Crystal record: SnGe3S3Te (Pm)

This crystal was built from SnGe3Se3Te (Pm; itself made from GeSe by substitution) by replacing Se by S.

Structure relaxed by r2SCAN+rVV10 in our DFT code. Also run on that structure: the hybrid HSE06 (PySCF) and GLLB-SC (GPAW). Relaxed separately: rVV10 (our DFT code).

Computing times, on virtual CPUs of a shared Intel Xeon server
Method | k-points | One run
r2SCAN+rVV10 (our DFT code) | 5×6×2 | 1.9 min on 1 CPU
rVV10 (our DFT code) | 5×6×2 | 69 s on 1 CPU
GLLB-SC (GPAW) | 5×6×2 | not given
MVS (VASP) | 5×6×2 | not given
HSEsol (our DFT code) | 3×3×1 | 1.8 min on 1 CPU
HSE06 (PySCF) | 3×3×1 | not given
One run is the wall time to compute the 8-atom cell from scratch, at fixed geometry with those k-points, plus any analysis of its bands, orbitals and charges, which differs between methods.

The HSE06 k-mesh misses a band edge, which was reached by a step of 0.49 eV along the r2SCAN+rVV10 bands. Spin-orbit coupling is left out of the properties listed below, though the crystal holds Te. The formation energy's elemental references include the S8 molecule.

The crystal is monoclinic (Pm). Its primitive cell in POSCAR format:
SnGe3S3Te
1.0
4.7279 0 -0.0084
0 3.8256 0
-0.1249 0 10.6269
Ge S Sn Te
3 3 1 1
Direct
0.1389 0.5 0.1141
0.8331 0 0.9068
0.6485 0 0.3624
0.5166 0.5 0.8648
0.4632 0 0.1495
0.9701 0.5 0.3303
0.4378 0.5 0.6168
0.992 0 0.6552

Sn has 1 S at 2.66 and 2 Te at 2.88 Å.

The polar vibrations of monochalcogenides of Ge, Sn or Pb are sensitive to the pseudopotential, the basis and, with a narrow gap or none, the k-mesh. Under one functional, two programs can differ on them by tens of cm⁻¹, and even on whether the cell is stable, so a difference between methods needn't come from the functional. At 0 K, r2SCAN+rVV10 finds no imaginary vibration at the zone centre.

Property | Method and value
Band gap (eV) | r2SCAN+rVV10 gives 0.61, HSE06 gives 0.85, rVV10 gives 0.61, GLLB-SC gives 0.82
Formation energy (eV/atom) | r2SCAN+rVV10 gives −0.249, rVV10 gives −0.329
Volume per atom (Å³) | r2SCAN+rVV10 gives 24.03, rVV10 gives 25.60
Harmonic-mean electron mass (m_e) | r2SCAN+rVV10 gives 0.920, GLLB-SC gives 1.041
Harmonic-mean hole mass (m_e) | r2SCAN+rVV10 gives 0.74, GLLB-SC gives 0.88